Relaxed structures from a DFT study of interstitial Pt in Si3N4 (P31c)

They can include metastable forms and reference structures, such as a clean host or a free molecule. Learned potentials proposed many of the starting structures, and made any amorphous part.

A periodic cell (N48PtSi36, charge +2), relaxed in DD-RSH-CAM:
85
Lattice="3.8763 -6.7139 5.6197 -7.7525 0 5.6197 -3.8763 -6.7139 -5.6197" pbc="T T T"
N -3.868 -6.72 -3.989
N -2.74 -8.9 -2.589
N -6.336 -6.674 -2.609
N -2.618 -4.627 -2.596
N -1.673 -11.124 -1.282
N -5.068 -9.337 -1.28
N -1.042 -6.405 -1.252
N -5.554 -4.389 -1.299
N -1.154 -2.654 -1.275
Si -3.597 -8.435 -1.165
N -3.906 -6.727 -1.162
N -8.756 -6.329 -1.225
Si -5.516 -6.118 -1.198
Si -2.584 -5.602 -1.152
Si -1.38 -9.986 -0.012
Si -6.188 -9.653 -0.019
Si -8.037 -7.424 0.035
Si -0.24 -7.278 0.023
Si -5.213 -3.263 -0.014
Si -2.311 -2.897 0.013
N -2.643 -8.826 0.208
N -6.448 -6.626 0.229
N -2.699 -4.577 0.212
Pt -8.129 -5.036 0.344
N -1.138 -10.82 1.506
N -5.604 -9.005 1.494
N -1.049 -7.027 1.535
N -5.054 -4.105 1.513
N -1.677 -2.318 1.53
Si -2.582 -7.833 1.63
Si -5.531 -7.276 1.646
N -8.769 -7.225 1.621
N -3.908 -6.714 1.629
Si -3.574 -5.016 1.641
Si -1.633 -0.587 1.631
Si 0.319 -11.742 1.661
Si -10.356 -7.903 1.661
N -7.794 -4.508 2.369
N -3.883 -11.166 2.499
N -0.019 -4.501 2.521
Si -4.083 -12.846 2.767
Si -2.297 -10.527 2.788
Si -5.234 -10.12 2.785
Si -0.246 -6.179 2.82
Si 1.547 -3.86 2.812
Si -6.175 -3.827 2.786
Si -1.356 -3.453 2.808
Si -9.148 -3.419 2.817
Si -8.003 -6.26 2.852
N -6.511 -11.297 3.003
N -2.686 -8.852 3.005
N -6.35 -6.691 3.025
N 1.409 -6.685 3.023
N -2.637 -4.613 3.018
N -6.58 -2.156 3.004
N -5.055 -9.29 4.313
N -1.044 -6.428 4.35
N -5.644 -4.422 4.327
Si -6.502 -12.293 4.386
Si -3.559 -8.401 4.43
N -3.891 -6.711 4.444
Si 2.219 -6.141 4.449
Si -2.567 -5.605 4.44
Si -7.451 -1.714 4.439
Si -5.522 -6.154 4.45
N -7.775 -8.967 5.314
N 0.005 -8.949 5.327
N -3.89 -2.316 5.262
Si -6.184 -9.516 5.603
Si -0.231 -7.269 5.626
Si -5.264 -3.319 5.61
N -2.623 -8.82 5.814
N -6.338 -6.78 5.826
N 1.417 -6.75 5.834
N -2.682 -4.603 5.832
N -6.491 -2.103 5.805
N -6.374 -11.284 5.852
N -5.064 -4.117 7.14
N -5.578 -9.018 7.157
Si -2.577 -7.839 7.244
N -1.041 -7.023 7.17
Si -3.584 -5.021 7.242
Si -5.517 -7.282 7.268
N -3.887 -6.717 7.266
N -3.89 -6.716 10.068

A periodic cell (N48PtSi36, charge +1, net moment 1 μB), relaxed in DD-RSH-CAM:
85
Lattice="3.8763 -6.7139 5.6197 -7.7525 0 5.6197 -3.8763 -6.7139 -5.6197" pbc="T T T"
N -3.892 -6.712 -3.986
N -2.706 -8.862 -2.613
N -6.331 -6.682 -2.607
N -2.622 -4.617 -2.611
N -1.7 -11.119 -1.282
N -5.047 -9.337 -1.275
N -8.783 -6.41 -1.288
N -1.041 -6.384 -1.271
N -5.561 -4.399 -1.282
N -1.169 -2.62 -1.278
Si -3.578 -8.412 -1.181
N -3.887 -6.714 -1.172
Si -5.514 -6.133 -1.185
Si -2.582 -5.584 -1.172
Si -1.382 -10.006 0
Si -6.209 -9.613 -0.026
Si -7.991 -7.264 -0.011
Si -0.239 -7.232 0.005
Si -5.216 -3.28 0.003
Si -2.309 -2.885 0.004
N -2.629 -8.82 0.2
N -6.342 -6.747 0.197
N -2.695 -4.569 0.206
N -1.151 -10.789 1.53
N -5.621 -9.028 1.549
N -8.812 -6.991 1.515
N -1.027 -7.034 1.533
N -5.049 -4.111 1.533
N -1.69 -2.317 1.533
Si 0.308 -11.731 1.631
Si -10.339 -7.836 1.626
Si -2.564 -7.84 1.634
Si -5.502 -7.263 1.603
N -3.879 -6.714 1.633
Si -3.567 -5.008 1.635
Si -1.641 -0.583 1.632
N -3.859 -11.198 2.491
N -7.758 -4.461 2.506
N -0.015 -4.485 2.509
Si -4.098 -12.881 2.801
Si -2.298 -10.539 2.812
Si -5.186 -10.18 2.836
Si -0.23 -6.167 2.817
Si -8.02 -6.126 2.802
Si -6.187 -3.816 2.807
Si 1.547 -3.839 2.806
Si -9.113 -3.438 2.819
Si -1.357 -3.443 2.808
N -6.478 -11.358 2.999
N -2.686 -8.856 3.01
N -6.362 -6.701 3.015
N 1.419 -6.677 3.012
N -2.627 -4.614 3.014
N -6.56 -2.138 3.02
Pt -7.364 -8.88 3.101
N -1.04 -6.421 4.338
N -5.574 -4.409 4.336
Si -6.441 -12.327 4.446
N -4.958 -9.4 4.393
N -3.885 -6.724 4.441
Si 2.238 -6.145 4.446
Si -2.566 -5.601 4.437
Si -7.449 -1.706 4.445
Si -3.533 -8.42 4.458
Si -5.506 -6.136 4.454
N -0.001 -8.955 5.325
N -7.762 -8.948 5.253
N -3.894 -2.237 5.319
Si -6.151 -9.626 5.633
Si -0.232 -7.274 5.62
Si -5.238 -3.278 5.614
N -6.573 -11.291 5.814
N -2.596 -8.814 5.834
N -6.336 -6.763 5.819
N 1.416 -6.754 5.823
N -2.699 -4.578 5.816
N -6.506 -2.111 5.825
N -1.033 -7.013 7.149
N -5.597 -9.032 7.161
N -3.886 -6.73 7.25
Si -3.567 -5.039 7.24
N -5.04 -4.1 7.154
Si -2.555 -7.837 7.26
Si -5.516 -7.298 7.258
N -3.885 -6.72 10.066

A periodic cell (N48PtSi36), relaxed in DD-RSH-CAM:
85
Lattice="3.8763 -6.7139 5.6197 -7.7525 0 5.6197 -3.8763 -6.7139 -5.6197" pbc="T T T"
N -3.894 -6.704 -3.995
N -2.777 -8.853 -2.634
N -6.34 -6.664 -2.612
N -2.635 -4.607 -2.61
N -1.732 -11.145 -1.251
N -5.048 -9.333 -1.276
N -8.78 -6.422 -1.277
N -1.034 -6.363 -1.253
N -5.569 -4.394 -1.281
N -1.168 -2.628 -1.281
Si -3.589 -8.402 -1.176
N -3.889 -6.703 -1.176
Si -5.518 -6.126 -1.184
Si -2.577 -5.576 -1.174
Si -1.377 -10.007 0.001
Si -6.188 -9.605 -0.006
Si -7.975 -7.271 -0.006
Si -0.226 -7.238 0.001
Si -5.218 -3.279 0.001
Si -2.309 -2.881 0.002
N -2.617 -8.808 0.188
N -6.33 -6.751 0.197
N -2.696 -4.561 0.204
N -1.169 -10.799 1.534
N -5.554 -9.019 1.521
N -8.8 -7.014 1.519
N -1.017 -7.021 1.533
N -5.039 -4.1 1.531
N -1.688 -2.316 1.532
Si 0.301 -11.723 1.629
Si -10.342 -7.832 1.62
Si -2.552 -7.833 1.629
Si -5.49 -7.274 1.619
N -3.861 -6.71 1.625
Si -3.56 -5.007 1.636
Si -1.643 -0.581 1.636
N -3.891 -11.173 2.517
N -7.765 -4.496 2.516
N 0.019 -4.478 2.516
Si -4.116 -12.857 2.805
Si -2.319 -10.536 2.812
Si -5.259 -10.143 2.827
Si -7.974 -6.195 2.825
Si -0.214 -6.157 2.812
Si -6.194 -3.85 2.805
Si 1.595 -3.81 2.826
Si -9.103 -3.455 2.812
Si -1.327 -3.44 2.805
N -6.453 -11.414 2.984
N -2.673 -8.847 3.01
N 1.426 -6.694 3.009
N -6.279 -6.6 2.985
N -2.604 -4.611 3.008
N -6.569 -2.158 3.009
Pt -7.747 -8.962 3.163
N -1.023 -6.413 4.338
N -5.56 -4.394 4.343
Si -6.439 -12.338 4.444
N -4.992 -9.357 4.37
Si -3.541 -8.413 4.446
N -3.862 -6.713 4.444
Si 2.235 -6.16 4.446
Si -5.484 -6.123 4.443
Si -2.548 -5.591 4.436
Si -7.446 -1.717 4.437
N -7.755 -8.954 5.325
N -0.002 -8.954 5.32
N -3.879 -2.24 5.32
Si -6.157 -9.618 5.62
Si -0.232 -7.275 5.621
Si -5.226 -3.273 5.614
N -6.575 -11.291 5.808
N -2.603 -8.818 5.825
N -6.321 -6.763 5.808
N 1.416 -6.77 5.824
N -2.683 -4.575 5.818
N -6.499 -2.109 5.818
N -5.035 -4.115 7.14
N -5.575 -9.042 7.154
Si -5.51 -7.307 7.249
N -1.032 -7.019 7.151
N -3.882 -6.736 7.244
Si -3.556 -5.043 7.239
Si -2.557 -7.847 7.256
N -3.885 -6.733 10.064

A periodic cell (N48PtSi36, charge -1, net moment 1 μB), relaxed in DD-RSH-CAM:
85
Lattice="3.8763 -6.7139 5.6197 -7.7525 0 5.6197 -3.8763 -6.7139 -5.6197" pbc="T T T"
N -3.914 -6.702 -3.997
N -2.807 -8.826 -2.644
N -6.356 -6.65 -2.618
N -2.645 -4.606 -2.608
N -5.054 -9.32 -1.284
N -8.789 -6.434 -1.284
N -5.583 -4.391 -1.281
N -1.164 -2.642 -1.281
N -1.714 -11.142 -1.239
Si -3.594 -8.394 -1.175
N -3.901 -6.694 -1.171
N -1.041 -6.379 -1.24
Si -5.533 -6.121 -1.185
Si -2.577 -5.579 -1.176
Si -1.37 -10.004 0.02
Si -6.176 -9.594 0.001
Si -7.989 -7.268 0.001
Si -0.227 -7.245 0.02
Si -5.218 -3.28 -0.003
Si -2.309 -2.88 -0.003
N -2.607 -8.795 0.185
N -6.339 -6.745 0.198
N -2.694 -4.557 0.199
N -1.197 -10.821 1.545
N -5.427 -9.006 1.458
N -1.022 -6.987 1.545
N -8.872 -6.914 1.459
N -5.034 -4.098 1.527
N -1.693 -2.312 1.527
Si 0.29 -11.724 1.631
Si -10.348 -7.816 1.607
Si -2.549 -7.823 1.631
Si -5.472 -7.277 1.607
N -3.848 -6.692 1.622
Si -3.549 -4.997 1.637
Si -1.656 -0.577 1.637
N -3.933 -11.151 2.538
N -7.763 -4.543 2.537
N 0.058 -4.453 2.538
Si -4.139 -12.837 2.803
Si -2.353 -10.537 2.813
Si -5.343 -10.099 2.828
Si -7.97 -6.288 2.826
Si -0.198 -6.128 2.813
Si -6.201 -3.879 2.802
Si 1.674 -3.759 2.827
Si -9.086 -3.483 2.813
Si -1.298 -3.431 2.803
N -6.462 -11.451 2.974
N -2.667 -8.839 3.013
N 1.43 -6.703 3.012
N -6.241 -6.588 2.975
N -2.583 -4.604 3.002
N -6.573 -2.18 3.003
Pt -7.754 -8.958 3.143
N -1.012 -6.403 4.338
N -5.546 -4.396 4.334
Si -6.444 -12.346 4.445
N -5.005 -9.342 4.381
Si -3.545 -8.412 4.444
N -3.847 -6.707 4.449
Si 2.239 -6.158 4.444
Si -5.473 -6.123 4.445
Si -2.536 -5.581 4.435
Si -7.443 -1.733 4.436
N -0.003 -8.954 5.312
N -3.878 -2.241 5.338
N -7.755 -8.954 5.449
Si -6.163 -9.614 5.64
Si -0.233 -7.274 5.617
Si -5.222 -3.288 5.621
N -6.59 -11.29 5.805
N -2.601 -8.822 5.819
N -6.315 -6.777 5.804
N 1.412 -6.77 5.819
N -2.673 -4.571 5.818
N -6.499 -2.12 5.819
N -1.033 -7.025 7.147
N -5.088 -4.231 7.077
N -5.542 -9.055 7.165
N -3.874 -6.755 7.242
Si -3.568 -5.056 7.226
Si -2.554 -7.861 7.257
Si -5.502 -7.315 7.25
N -3.886 -6.748 10.068

A periodic cell (N48PtSi36, charge -2), relaxed in DD-RSH-CAM:
85
Lattice="3.8763 -6.7139 5.6197 -7.7525 0 5.6197 -3.8763 -6.7139 -5.6197" pbc="T T T"
N -3.878 -6.718 -3.965
N -2.706 -8.865 -2.581
N -6.333 -6.695 -2.561
N -2.59 -4.62 -2.621
N -8.951 -6.631 -1.366
N -5.221 -4.292 -1.415
N -1.7 -11.112 -1.273
N -4.997 -9.385 -1.272
N -1.024 -6.405 -1.275
N -1.175 -2.604 -1.26
Si -3.597 -8.377 -1.163
Si -2.591 -5.596 -1.175
N -3.911 -6.682 -1.14
Si -5.663 -6.062 -1.024
Si -1.352 -9.978 -0.008
Si -6.185 -9.37 0.029
Si -0.223 -7.265 -0.003
Si -7.923 -7.194 0.016
Si -5.173 -3.276 -0.014
Si -2.297 -2.876 0.034
N -6.107 -7.425 0.117
N -2.61 -8.798 0.205
N -2.656 -4.567 0.219
Pt -7.279 -4.977 0.295
N -1.158 -10.81 1.498
N -1.014 -7.025 1.541
Si 0.311 -11.735 1.641
Si -2.551 -7.832 1.643
N -8.798 -7.102 1.583
N -4.934 -3.997 1.598
N -1.671 -2.312 1.558
N -5.503 -9.128 1.656
Si -10.331 -7.865 1.65
Si -5.45 -7.411 1.693
N -3.856 -6.709 1.682
Si -3.532 -5.008 1.656
Si -1.636 -0.571 1.689
N 0.009 -4.49 2.493
N -3.825 -11.221 2.616
N -7.746 -4.454 2.581
Si -2.238 -10.535 2.833
Si -7.971 -6.178 2.783
Si -0.229 -6.159 2.825
Si -6.148 -3.811 2.831
Si 1.561 -3.826 2.821
Si -9.106 -3.428 2.843
Si -1.323 -3.445 2.834
Si -4.098 -12.908 2.885
Si -5.184 -10.22 2.892
N -6.496 -11.341 3.046
N -2.675 -8.849 3.019
N -6.311 -6.686 3.01
N 1.418 -6.682 3.029
N -2.581 -4.624 3.027
N -6.588 -2.146 3.015
Si -6.456 -12.362 4.441
N -5.02 -9.321 4.388
N -1.018 -6.392 4.366
Si -5.496 -6.14 4.447
N -5.576 -4.412 4.361
Si -3.539 -8.404 4.459
N -3.858 -6.7 4.472
Si 2.225 -6.134 4.47
Si -2.548 -5.54 4.495
Si -7.445 -1.699 4.462
N -7.743 -8.954 5.327
N -3.96 -2.241 5.331
N 0.034 -8.911 5.365
Si -6.174 -9.616 5.639
Si -5.245 -3.278 5.643
Si -0.214 -7.245 5.653
N -6.564 -11.306 5.819
N -2.576 -8.796 5.829
N -6.321 -6.756 5.831
N -2.69 -4.496 5.835
N 1.428 -6.729 5.864
N -6.562 -2.153 5.857
N -5.566 -9.027 7.173
N -1.024 -6.99 7.165
Si -3.539 -4.979 7.248
N -5.048 -4.106 7.174
Si -2.541 -7.817 7.274
Si -5.497 -7.284 7.268
N -3.868 -6.7 7.269
N -3.922 -6.725 10.089

A periodic cell (N48PtSi36, charge -4), relaxed in DD-RSH-CAM:
85
Lattice="3.8763 -6.7139 5.6197 -7.7525 0 5.6197 -3.8763 -6.7139 -5.6197" pbc="T T T"
N -3.887 -6.702 -3.978
N -2.863 -8.82 -2.561
N -6.401 -6.589 -2.631
N -2.619 -4.593 -2.628
N -1.765 -11.132 -1.251
N -5.083 -9.324 -1.27
N -1.044 -6.409 -1.298
N -5.562 -4.373 -1.286
N -1.159 -2.623 -1.292
N -8.743 -6.48 -1.178
Si -5.563 -6.106 -1.213
Si -2.578 -5.579 -1.199
Si -3.641 -8.393 -1.13
N -3.921 -6.669 -1.146
Si -1.388 -10.007 -0.012
Si -6.186 -9.616 0.046
Si -7.949 -7.34 0.034
Si -0.253 -7.296 -0.018
Si -5.198 -3.278 -0.005
Si -2.284 -2.862 -0.005
N -2.607 -8.777 0.2
N -6.336 -6.708 0.197
N -2.664 -4.549 0.188
N -5.267 -8.929 1.369
N -1.181 -10.803 1.535
N -8.799 -6.998 1.544
N -1.025 -6.98 1.517
N -5.009 -4.072 1.549
N -1.7 -2.292 1.537
Si 0.298 -11.722 1.614
Si -2.553 -7.812 1.638
Si -5.445 -7.253 1.574
N -3.831 -6.649 1.641
Si -3.519 -4.97 1.643
Si -10.319 -7.902 1.661
Si -1.664 -0.537 1.662
Pt -7.758 -9.537 2.429
N -3.914 -11.073 2.524
N 0.046 -4.452 2.494
N -7.748 -4.449 2.521
Si 1.739 -3.785 2.676
Si -4.329 -12.721 2.819
Si -2.346 -10.513 2.804
Si -5.468 -10.072 2.822
Si -7.969 -6.138 2.793
Si -0.199 -6.127 2.806
Si -9.111 -3.383 2.763
Si -1.272 -3.412 2.816
N -6.114 -11.828 2.929
Si -6.154 -3.834 2.873
N -2.628 -8.806 3.032
N -6.295 -6.62 2.952
N -2.565 -4.593 3.008
N -6.527 -2.161 3.028
N 1.385 -6.757 3.051
N -1.016 -6.418 4.33
N -5 -9.323 4.388
N -3.864 -6.703 4.432
Si -5.5 -6.112 4.424
Si 2.221 -6.132 4.431
Si -2.538 -5.583 4.443
N -5.564 -4.389 4.403
Si -7.441 -1.703 4.429
Si -6.39 -12.402 4.503
Si -3.552 -8.413 4.451
N 0.02 -8.961 5.292
N -3.878 -2.284 5.287
N -7.795 -8.974 5.361
Si -6.176 -9.541 5.637
Si -0.211 -7.278 5.614
N -6.359 -6.867 5.689
N -6.575 -11.269 5.799
N -2.579 -8.843 5.81
N 1.425 -6.764 5.817
N -2.612 -4.605 5.827
N -6.544 -2.101 5.81
Si -5.238 -3.335 5.928
N -0.979 -7.084 7.139
N -5.275 -4.991 7.056
N -5.571 -8.957 7.15
Si -5.461 -6.974 7.186
N -3.762 -6.802 7.229
Si -2.507 -7.89 7.251
Si -3.507 -5.038 7.304
N -3.902 -6.726 10.08

A periodic cell (N48PtSi36, charge -3, net moment 1 μB), relaxed in HSE06:
85
Lattice="3.8763 -6.7139 5.6197 -7.7525 0 5.6197 -3.8763 -6.7139 -5.6197" pbc="T T T"
N -3.914 -6.686 -3.998
N -2.896 -8.824 -2.647
N -6.402 -6.625 -2.617
N -2.627 -4.601 -2.623
N -5.09 -9.309 -1.274
N -1.034 -6.394 -1.286
N -5.566 -4.378 -1.283
N -1.151 -2.639 -1.303
N -1.91 -11.182 -1.168
Si -3.634 -8.391 -1.168
N -3.918 -6.676 -1.163
N -8.728 -6.515 -1.177
Si -5.57 -6.117 -1.203
Si -2.58 -5.581 -1.189
Si -1.403 -10.005 -0.016
Si -0.236 -7.251 0.001
Si -5.208 -3.257 -0.024
Si -2.292 -2.868 -0.013
Si -6.157 -9.618 0.061
Si -7.95 -7.335 0.066
N -2.606 -8.762 0.174
N -6.331 -6.726 0.222
N -2.653 -4.558 0.195
N -5.283 -8.965 1.412
N -1.144 -10.769 1.535
N -1.023 -6.968 1.52
N -5.016 -4.072 1.503
N -1.707 -2.305 1.528
Si 0.305 -11.712 1.604
Si -10.363 -7.833 1.628
Si -2.546 -7.804 1.626
Si -5.444 -7.284 1.602
N -8.817 -7.019 1.556
N -3.837 -6.655 1.644
Si -3.527 -4.971 1.64
Si -1.684 -0.558 1.668
N -3.843 -11.099 2.486
N -7.755 -4.484 2.465
N 0.032 -4.452 2.524
Si -4.317 -12.742 2.807
Si -2.3 -10.503 2.803
Si -5.34 -10.139 2.817
Si -7.969 -6.175 2.799
Si -0.202 -6.119 2.807
Si -6.185 -3.812 2.758
Si 1.707 -3.768 2.776
Si -9.104 -3.434 2.769
Si -1.291 -3.415 2.814
N -6.024 -11.9 2.879
N -2.588 -8.796 3.024
N -6.31 -6.687 2.987
N 1.414 -6.728 3.009
N -2.595 -4.577 3.02
N -6.563 -2.134 2.99
Pt -7.628 -9.703 3.103
N -1.02 -6.411 4.33
N -5.559 -4.396 4.253
N -4.912 -9.345 4.386
Si -3.507 -8.388 4.439
N -3.857 -6.689 4.435
Si 2.213 -6.16 4.447
Si -5.493 -6.126 4.428
Si -7.441 -1.707 4.426
Si -6.372 -12.413 4.471
Si -2.538 -5.561 4.462
N 0.017 -8.966 5.245
N -7.782 -8.946 5.365
N -3.882 -2.302 5.412
Si -6.166 -9.608 5.539
Si -0.226 -7.29 5.605
Si -5.27 -3.348 5.619
N -6.547 -11.302 5.794
N -2.581 -8.796 5.826
N -6.333 -6.801 5.766
N 1.419 -6.807 5.817
N -2.636 -4.582 5.848
N -6.509 -2.108 5.808
N -5.322 -4.463 6.896
N -5.575 -9.033 7.119
N -0.986 -7.088 7.126
Si -2.561 -7.787 7.243
Si -5.49 -7.272 7.223
N -3.882 -6.693 7.252
Si -3.57 -4.871 7.354
N -3.898 -6.731 10.087

A periodic cell (N48PtSi36, charge -3, net moment 1 μB), relaxed in DD-RSH-CAM:
85
Lattice="3.8763 -6.7139 5.6197 -7.7525 0 5.6197 -3.8763 -6.7139 -5.6197" pbc="T T T"
N -3.912 -6.686 -4.003
N -2.9 -8.827 -2.656
N -6.393 -6.618 -2.621
N -2.621 -4.609 -2.628
N -5.086 -9.313 -1.273
N -1.032 -6.392 -1.285
N -5.564 -4.375 -1.281
N -1.154 -2.639 -1.3
N -1.902 -11.182 -1.165
Si -3.63 -8.391 -1.176
N -3.915 -6.678 -1.167
N -8.729 -6.515 -1.172
Si -5.566 -6.115 -1.206
Si -2.58 -5.582 -1.191
Si -1.4 -10.001 -0.015
Si -0.233 -7.252 -0.001
Si -5.209 -3.255 -0.02
Si -2.293 -2.869 -0.01
Si -6.158 -9.617 0.059
Si -7.949 -7.336 0.066
N -2.601 -8.757 0.169
N -6.327 -6.734 0.214
N -2.665 -4.557 0.19
N -5.293 -8.964 1.412
N -1.144 -10.768 1.535
N -1.018 -6.974 1.521
N -5.02 -4.072 1.505
N -1.705 -2.307 1.53
Si 0.306 -11.713 1.603
Si -10.36 -7.831 1.623
Si -2.547 -7.804 1.623
Si -5.444 -7.284 1.597
N -8.809 -7.021 1.559
N -3.837 -6.656 1.638
Si -3.531 -4.972 1.638
Si -1.682 -0.56 1.665
N -3.843 -11.1 2.502
N -7.758 -4.482 2.479
N 0.027 -4.455 2.538
Si -4.324 -12.739 2.812
Si -2.301 -10.502 2.806
Si -5.339 -10.138 2.824
Si -7.966 -6.173 2.8
Si -0.203 -6.122 2.81
Si -6.188 -3.814 2.762
Si 1.695 -3.775 2.778
Si -9.105 -3.434 2.773
Si -1.295 -3.417 2.816
N -6.019 -11.908 2.883
N -2.602 -8.798 3.017
N -6.304 -6.674 2.981
N 1.417 -6.716 3.004
N -2.591 -4.587 3.013
N -6.576 -2.137 2.986
Pt -7.621 -9.72 3.106
N -1.02 -6.413 4.333
N -5.559 -4.391 4.256
N -4.916 -9.339 4.393
Si -3.51 -8.388 4.437
N -3.856 -6.689 4.432
Si 2.214 -6.16 4.448
Si -5.491 -6.122 4.425
Si -7.444 -1.706 4.427
Si -6.373 -12.416 4.468
Si -2.538 -5.563 4.461
N 0.017 -8.966 5.264
N -7.781 -8.945 5.364
N -3.881 -2.3 5.42
Si -6.168 -9.607 5.545
Si -0.226 -7.291 5.61
Si -5.264 -3.344 5.619
N -6.555 -11.301 5.789
N -2.575 -8.788 5.819
N -6.33 -6.801 5.763
N 1.42 -6.815 5.814
N -2.643 -4.579 5.842
N -6.5 -2.103 5.801
N -5.322 -4.446 6.897
N -5.579 -9.033 7.123
N -0.988 -7.084 7.128
Si -2.561 -7.788 7.241
Si -5.49 -7.269 7.221
N -3.882 -6.695 7.247
Si -3.565 -4.875 7.353
N -3.9 -6.733 10.083

A periodic cell (N48PtSi36, charge +1, atomic moments summing to 0.9 μB), relaxed in r2SCAN:
85
Lattice="3.8763 -6.7139 5.6197 -7.7525 0 5.6197 -3.8763 -6.7139 -5.6197" pbc="T T T"
N -3.863 -6.715 -3.985
N -2.688 -8.87 -2.581
N -6.316 -6.682 -2.608
N -2.615 -4.602 -2.604
N -1.671 -11.112 -1.278
N -5.041 -9.328 -1.281
N -8.761 -6.358 -1.27
N -1.001 -6.377 -1.272
N -5.542 -4.401 -1.284
N -1.148 -2.631 -1.281
Si -3.567 -8.422 -1.163
N -3.854 -6.714 -1.177
Si -5.478 -6.145 -1.191
Si -2.546 -5.589 -1.169
Si -1.356 -9.975 -0.008
Si -6.183 -9.602 -0.013
Si -7.964 -7.291 0.03
Si -0.217 -7.252 0.006
Si -5.213 -3.26 -0.008
Si -2.297 -2.888 0.001
N -2.635 -8.829 0.221
N -6.289 -6.777 0.196
N -2.664 -4.574 0.209
Pt -8.008 -4.795 0.295
N -1.144 -10.799 1.524
N -5.566 -9.027 1.52
N -1.02 -7.017 1.532
N -5.016 -4.082 1.528
N -1.676 -2.312 1.524
Si -2.547 -7.832 1.638
Si -5.479 -7.302 1.643
N -8.758 -7.151 1.594
N -3.861 -6.71 1.642
Si -3.544 -5.011 1.64
Si -1.62 -0.581 1.629
Si 0.309 -11.731 1.65
Si -10.327 -7.872 1.656
N -7.747 -4.462 2.426
N -3.868 -11.172 2.491
N 0.001 -4.479 2.495
Si -4.071 -12.859 2.779
Si -2.291 -10.527 2.801
Si -5.225 -10.14 2.795
Si -7.967 -6.206 2.815
Si -0.221 -6.161 2.81
Si -6.141 -3.794 2.805
Si 1.571 -3.833 2.811
Si -9.13 -3.409 2.81
Si -1.342 -3.434 2.806
N -6.509 -11.297 3.01
N -2.653 -8.844 3.025
N -6.316 -6.675 3.011
N 1.425 -6.682 3.027
N -2.623 -4.591 3.025
N -6.536 -2.12 3.022
N -5.047 -9.282 4.315
N -1.022 -6.402 4.343
N -5.591 -4.393 4.335
Si -6.473 -12.292 4.408
Si -3.549 -8.391 4.438
N -3.87 -6.698 4.448
Si -5.499 -6.128 4.445
Si 2.242 -6.13 4.45
Si -2.55 -5.583 4.446
Si -7.437 -1.702 4.449
N -7.759 -8.939 5.294
N 0.012 -8.946 5.298
N -3.884 -2.246 5.282
Si -6.183 -9.555 5.604
Si -0.214 -7.26 5.612
Si -5.233 -3.277 5.619
N -6.524 -11.278 5.828
N -2.614 -8.805 5.824
N -6.322 -6.736 5.826
N 1.428 -6.73 5.834
N -2.662 -4.573 5.83
N -6.508 -2.115 5.83
N -5.039 -4.091 7.148
N -5.587 -9.002 7.155
N -1.017 -7.012 7.152
Si -3.565 -5.002 7.242
Si -2.553 -7.819 7.252
Si -5.504 -7.268 7.261
N -3.871 -6.704 7.261
N -3.877 -6.714 10.065

A periodic cell (N48PtSi36, charge -1, atomic moments summing to 0.7 μB), relaxed in r2SCAN:
85
Lattice="3.8763 -6.7139 5.6197 -7.7525 0 5.6197 -3.8763 -6.7139 -5.6197" pbc="T T T"
N -3.899 -6.739 -3.975
N -2.672 -8.868 -2.597
N -6.338 -6.705 -2.606
N -2.612 -4.631 -2.616
N -8.882 -6.529 -1.364
N -5.406 -4.43 -1.363
N -1.692 -11.118 -1.287
N -5.025 -9.336 -1.286
N -1.007 -6.439 -1.263
N -1.196 -2.615 -1.264
Si -3.542 -8.438 -1.166
N -3.838 -6.742 -1.185
Si -5.461 -6.158 -1.208
Si -2.538 -5.613 -1.175
Si -1.286 -10.001 -0.013
Si -6.197 -9.543 -0.014
Si -0.182 -7.304 -0.001
Si -7.956 -7.103 0.017
Si -5.369 -3.341 0.016
Si -2.356 -2.899 0
N -2.582 -8.841 0.201
N -6.219 -6.827 0.174
N -2.651 -4.599 0.209
Pt -7.748 -4.479 0.309
N -1.172 -10.821 1.524
N -5.539 -9.036 1.521
N -1.001 -7.033 1.525
N -1.71 -2.326 1.524
Si 0.284 -11.752 1.641
Si -10.326 -7.854 1.641
Si -2.526 -7.849 1.625
Si -5.462 -7.31 1.642
N -8.788 -7.061 1.575
N -3.837 -6.723 1.645
Si -3.535 -5.018 1.64
N -4.991 -4.082 1.574
Si -1.654 -0.598 1.626
N -3.873 -11.189 2.516
N 0.003 -4.475 2.479
N -7.749 -4.474 2.62
Si -4.107 -12.881 2.809
Si -2.291 -10.544 2.809
Si -5.222 -10.141 2.809
Si -7.969 -6.193 2.828
Si -0.226 -6.158 2.801
Si -6.151 -3.806 2.829
Si 1.575 -3.831 2.801
Si -9.128 -3.425 2.829
Si -1.34 -3.435 2.8
N -6.51 -11.296 3.014
N -2.647 -8.851 3.014
N -6.306 -6.662 3.003
N 1.413 -6.674 3.021
N -2.605 -4.597 3.021
N -6.577 -2.132 3.005
N -5.085 -9.185 4.258
N -1.024 -6.397 4.336
Si -6.474 -12.33 4.411
Si -3.561 -8.368 4.412
N -3.865 -6.669 4.435
Si -5.493 -6.107 4.445
N -5.539 -4.368 4.355
Si -7.465 -1.706 4.446
Si 2.22 -6.138 4.454
Si -2.545 -5.563 4.453
N -7.674 -8.983 5.331
N -0.065 -9.001 5.331
N -3.884 -2.154 5.331
Si -6.049 -9.694 5.636
Si -0.259 -7.31 5.607
Si -5.206 -3.22 5.619
N -6.671 -11.338 5.793
N -2.604 -8.692 5.794
N 1.393 -6.766 5.822
N -6.314 -6.712 5.828
N -2.677 -4.532 5.821
N -6.531 -2.115 5.829
N -1.03 -6.995 7.141
N -5.032 -4.065 7.145
N -5.594 -8.997 7.194
Si -3.563 -4.978 7.245
Si -2.563 -7.793 7.262
Si -5.511 -7.269 7.26
N -3.883 -6.678 7.264
N -3.915 -6.729 10.055
